Relaxed structures: WO3

In WO3, a fraction x of the W atoms was replaced by Mo. Every composition used one cell of 12 atoms with 3 of these sites, and the atoms and the lattice relaxed.

MoO3 (Pm-3m), relaxed in PBEsol:
{"group": "Pm-3m", "cell": {"a": 3.788}, "sites": [["Mo", "1a", 0, 0, 0], ["O", "3d", 0, 0, 0.5]]}
